Relaxed structures: TaW2Si6

One point defect at a time was put into TaW2Si6: Si vacancy (next to 5 Si, 3 Ta and 2 W); Si vacancy (next to 5 Si and 5 W); W vacancy. The perfect cell has 27 atoms. Its lattice was held, and the atoms relaxed.

A neutral Si vacancy (next to 5 Si, 3 Ta and 2 W) in TaW2Si6 (C2/m), 27-atom cell, relaxed in r2SCAN:
26
Lattice="-4.271 -4.8314 -0.0112 -4.271 4.8314 -0.0112 3.6955 0 -8.9765" pbc="T T T"
Si -2.417 -3.164 -7.934
Si -2.417 3.164 -7.934
Si -0.078 0 -6.958
Si 0.016 -3.194 -6.938
Si 0.016 3.194 -6.938
W 2.449 0 -5.98
W -1.797 -1.652 -5.919
W -1.797 1.652 -5.919
Si -3.603 0 -5.064
Si 0.625 -1.605 -4.99
Si 0.625 1.605 -4.99
Si -1.2 -3.213 -4.014
Si -1.218 0 -4.003
Si -1.2 3.213 -4.014
W -3.039 -1.604 -3.014
W 1.242 0 -3.03
W -3.039 1.604 -3.014
Si -4.854 -3.221 -2.047
Si -4.874 0 -2.014
Si -4.854 3.221 -2.047
Si -2.421 -3.22 -1.083
Si -2.421 3.22 -1.083
Si -2.401 0 -1.027
Ta -4.275 -1.611 -0.017
Ta -8.528 0 -0.036
Ta -4.275 1.611 -0.017

A neutral Si vacancy (next to 5 Si, 3 Ta and 2 W) in TaW2Si6 (C2/m), 27-atom cell, relaxed in PBEsol:
26
Lattice="-4.2743 -4.8185 -0.0192 -4.2743 4.8185 -0.0192 3.6814 0 -8.9545" pbc="T T T"
Si -2.434 -3.163 -7.929
Si -2.434 3.163 -7.929
Si -4.255 -1.611 -6.963
Si -4.255 1.611 -6.963
Si -0.087 0 -6.948
W 2.438 0 -5.961
W -1.806 -1.649 -5.919
W -1.806 1.649 -5.919
Si -3.615 0 -5.056
Si 0.615 -1.603 -4.986
Si 0.615 1.603 -4.986
Si -1.207 -3.207 -4.007
Si -1.223 0 -4
Si -1.207 3.207 -4.007
W -3.047 -1.601 -3.016
W 1.235 0 -3.02
W -3.047 1.601 -3.016
Si -4.867 -3.207 -2.05
Si -4.884 0 -2.021
Si -4.867 3.207 -2.05
Si -2.429 -3.217 -1.063
Si -2.429 3.217 -1.063
Si -2.407 0 -1.027
Ta -4.284 -1.6 -0.022
Ta 0.003 0 -0.018
Ta -4.284 1.6 -0.022

A neutral Si vacancy (next to 5 Si and 5 W) in TaW2Si6 (C2/m), 27-atom cell, relaxed in r2SCAN:
26
Lattice="-4.271 -4.8314 -0.0112 -4.271 4.8314 -0.0112 3.6955 0 -8.9765" pbc="T T T"
Ta -0.576 -1.622 -8.98
Ta -4.843 0 -8.996
Ta -0.576 1.622 -8.98
Si -2.426 -3.214 -7.953
Si -2.426 3.214 -7.953
Si -2.429 0 -7.868
Si -4.258 -1.554 -6.882
Si 0.019 0 -6.929
Si -4.258 1.554 -6.882
W -1.778 -1.643 -6.007
W 2.384 0 -5.996
W -1.778 1.643 -6.007
Si -3.635 -3.163 -4.988
Si -3.635 3.163 -4.988
Si -5.431 -1.54 -4.063
Si -1.315 0 -4.053
Si -5.431 1.54 -4.063
W -3.019 -1.651 -2.98
W 1.212 0 -3.005
W -3.019 1.651 -2.98
Si -0.602 -1.608 -2.06
Si -4.821 0 -2.098
Si -0.602 1.608 -2.06
Si -2.419 -3.225 -1.066
Si -2.434 0 -1.058
Si -2.419 3.225 -1.066

A neutral Si vacancy (next to 5 Si and 5 W) in TaW2Si6 (C2/m), 27-atom cell, relaxed in PBEsol:
26
Lattice="-4.2743 -4.8185 -0.0192 -4.2743 4.8185 -0.0192 3.6814 0 -8.9545" pbc="T T T"
Ta -0.593 -1.619 -8.965
Ta -4.865 0 -8.992
Ta -0.593 1.619 -8.965
Si -2.444 -3.204 -7.948
Si -2.444 0 -7.873
Si -2.444 3.204 -7.948
Si -4.271 -1.541 -6.874
Si 0.004 0 -6.923
Si -4.271 1.541 -6.874
W -1.795 -1.637 -5.998
W 2.374 0 -5.981
W -1.795 1.637 -5.998
Si -3.65 -3.161 -4.985
Si -3.65 3.161 -4.985
Si -5.432 -1.527 -4.071
Si -1.327 0 -4.051
Si -5.432 1.527 -4.071
W -3.027 -1.646 -2.985
W 1.209 0 -2.999
W -3.027 1.646 -2.985
Si -0.609 -1.604 -2.057
Si -4.831 0 -2.094
Si -0.609 1.604 -2.057
Si -6.697 -1.6 -1.08
Si -2.438 0 -1.055
Si -6.697 1.6 -1.08

A neutral W vacancy in TaW2Si6 (C2/m), 27-atom cell, relaxed in r2SCAN:
26
Lattice="-4.271 -4.8314 -0.0112 -4.271 4.8314 -0.0112 3.6955 0 -8.9765" pbc="T T T"
Ta -0.566 -1.605 -8.972
Ta -0.566 1.605 -8.972
Si -2.416 0 -7.973
Si 1.836 -1.575 -7.892
Si 1.836 1.575 -7.892
Si 0.014 0 -6.971
Si -4.311 -1.543 -6.927
Si -4.311 1.543 -6.927
W -1.813 -1.586 -5.963
W -1.813 1.586 -5.963
Si 0.7 -1.534 -5.032
Si -3.629 0 -4.986
Si 0.7 1.534 -5.032
Si -1.205 -3.244 -4.056
Si -1.205 3.244 -4.056
Si -1.207 0 -3.983
W -3.051 -1.605 -3.033
W -7.297 0 -3.034
W -3.051 1.605 -3.033
Si -4.864 -3.2 -2.055
Si -4.864 3.2 -2.055
Si -4.856 0 -2.033
Si -2.435 0 -1.066
Si -2.424 -3.202 -1.024
Si -2.424 3.202 -1.024
Ta -0.004 0 -0.027

A neutral W vacancy in TaW2Si6 (C2/m), 27-atom cell, relaxed in PBEsol:
26
Lattice="-4.2743 -4.8185 -0.0192 -4.2743 4.8185 -0.0192 3.6814 0 -8.9545" pbc="T T T"
Ta -0.584 -1.603 -8.958
Ta -0.584 1.603 -8.958
Si -2.435 0 -7.968
Si 1.822 -1.569 -7.873
Si 1.822 1.569 -7.873
Si -0.002 0 -6.963
Si -4.331 -1.535 -6.923
Si -4.331 1.535 -6.923
W -1.826 -1.579 -5.957
W -1.826 1.579 -5.957
Si 0.694 -1.527 -5.025
Si -3.642 0 -4.983
Si 0.694 1.527 -5.025
Si -5.485 -1.578 -4.076
Si -5.485 1.578 -4.076
Si -1.213 0 -3.977
W -3.058 -1.602 -3.035
W -7.309 0 -3.039
W -3.058 1.602 -3.035
Si -4.873 -3.19 -2.061
Si -4.873 3.19 -2.061
Si -4.865 0 -2.035
Si -2.438 0 -1.063
Si -2.426 -3.192 -1.023
Si -2.426 3.192 -1.023
Ta -0.004 0 -0.029
